Relaxed structures: LiTaO3

Hydrostatic pressure was applied to LiTaO3. The atoms and the lattice relaxed at each pressure.

LiTaO3 (R3c), relaxed in optPBE-vdW (VASP):
{"group": "R3c", "cell": {"a": 5.185, "c": 13.942}, "sites": [["Li", "6a", 0, 0, 0.4987], ["O", "18b", 0.0097, 0.379, 0.0445], ["Ta", "6a", 0, 0, 0.2807]]}

LiTaO3 (R3c), at 5 GPa, relaxed in r2SCAN (our DFT code):
{"group": "R3c", "cell": {"a": 5.07, "c": 13.686}, "sites": [["Li", "6a", 0, 0, 0.4963], ["O", "18b", 0.0121, 0.3743, 0.0453], ["Ta", "6a", 0, 0, 0.2807]]}

LiTaO3 (R3c), at 5 GPa, relaxed in PBEsol (our DFT code):
{"group": "R3c", "cell": {"a": 5.07, "c": 13.653}, "sites": [["Li", "6a", 0, 0, 0.4966], ["O", "18b", 0.0124, 0.3749, 0.0451], ["Ta", "6a", 0, 0, 0.2811]]}

LiTaO3 (R3c), at 5 GPa, relaxed in optPBE-vdW (VASP):
{"group": "R3c", "cell": {"a": 5.116, "c": 13.816}, "sites": [["Li", "6a", 0, 0, 0.0027], ["O", "18b", 0.0397, 0.3449, 0.2885], ["Ta", "6a", 0, 0, 0.219]]}

LiTaO3 (R3c), at 10 GPa, relaxed in r2SCAN (our DFT code):
{"group": "R3c", "cell": {"a": 5.012, "c": 13.582}, "sites": [["Li", "6a", 0, 0, 0.0052], ["O", "18b", 0.0361, 0.3472, 0.2875], ["Ta", "6a", 0, 0, 0.2193]]}

LiTaO3 (R3c), at 10 GPa, relaxed in PBEsol (our DFT code):
{"group": "R3c", "cell": {"a": 5.009, "c": 13.546}, "sites": [["Li", "6a", 0, 0, 0.4949], ["O", "18b", 0.0144, 0.3696, 0.0457], ["Ta", "6a", 0, 0, 0.281]]}

LiTaO3 (R3c), at 10 GPa, relaxed in optPBE-vdW (VASP):
{"group": "R3c", "cell": {"a": 5.056, "c": 13.707}, "sites": [["Li", "6a", 0, 0, 0.0046], ["O", "18b", 0.0348, 0.3468, 0.2879], ["Ta", "6a", 0, 0, 0.2189]]}

LiTaO3 (R3c), at 15 GPa, relaxed in r2SCAN (our DFT code):
{"group": "R3c", "cell": {"a": 4.962, "c": 13.486}, "sites": [["Li", "6a", 0, 0, 0.0067], ["O", "18b", 0.032, 0.3491, 0.287], ["Ta", "6a", 0, 0, 0.2194]]}

LiTaO3 (R3c), at 15 GPa, relaxed in PBEsol (our DFT code):
{"group": "R3c", "cell": {"a": 4.957, "c": 13.447}, "sites": [["Li", "6a", 0, 0, 0.4932], ["O", "18b", 0.0155, 0.3169, 0.3796], ["Ta", "6a", 0, 0, 0.2808]]}

LiTaO3 (R3c), at 15 GPa, relaxed in optPBE-vdW (VASP):
{"group": "R3c", "cell": {"a": 5.004, "c": 13.604}, "sites": [["Li", "6a", 0, 0, 0.0063], ["O", "18b", 0.0308, 0.3487, 0.2873], ["Ta", "6a", 0, 0, 0.219]]}
